Computed properties of Ac3Ge (P63/mmc)

This crystal was built from Ac3Si (P63/mmc) by replacing Si by Ge.

How was it computed?
r2SCAN: meta-GGA DFT (our DFT code), gave the structure
PBEsol: plane-wave DFT (our DFT code), relaxed for itself
PET-OMat-S: machine-learned potential, relaxed for itself
AM05: plane-wave DFT (VASP), at the r2SCAN geometry

Computing times, on virtual CPUs of a shared Intel Xeon (Granite Rapids) server
Method | k-points | One run
r2SCAN (our DFT code) | 5×5×6 | 2.2 min on 2 CPUs
r2SCAN (VASP) | 5×5×6 | not given
PBEsol (our DFT code) | 5×5×6 | 2.1 min on 1 CPU
AM05 (VASP) | 5×5×6 | not given
LAK (VASP) | 5×5×6 | not given
PET-OMat-S | n/a | under 1 s on 1 CPU
One run is the wall time to compute the 8-atom cell from scratch, at fixed geometry with those k-points, plus any analysis of its bands, orbitals and charges, which differs between methods.

A machine-learned potential finds that this structure, once disturbed, distorts and gains at least 139 meV per atom. The density of states is a broadened average over interpolated bands, and can be 20% or more from the value at the Fermi level itself.

Where are the atoms?
The crystal is hexagonal (P63/mmc). Its primitive cell in extended XYZ format, in Å:
8
Lattice="7.628 0 0 -3.814 6.606 0 0 0 5.5776" pbc="T T T"
Ge 3.814 2.202 1.394
Ge 0 4.404 4.183
Ac 2.072 1.196 4.183
Ac 5.556 1.196 4.183
Ac 3.814 4.214 4.183
Ac 1.742 5.41 1.394
Ac -1.742 5.41 1.394
Ac 0 2.392 1.394

What does the calculation predict?
Method | Formation energy (eV/atom) | Volume per atom (Å³) | Bulk modulus (GPa) | Density of states at E_F (states/eV per atom)
r2SCAN | −0.204 | 35.13 | n/a | 0.95
PBEsol | −0.206 | 33.18 | n/a | 1.08
PET-OMat-S | −0.160 | 35.10 | 36 | n/a
AM05 | n/a | n/a | n/a | 1.10

It has no band gap in r2SCAN, and the states at the Fermi level are mainly Ac d. With 7×7×8 k-points in place of 5×5×6, r2SCAN gives a density of states at E_F of 1.04 states/eV per atom.

What is known of its stability?
At 0 K, PET-OMat-S finds a vibration that is very soft or unstable.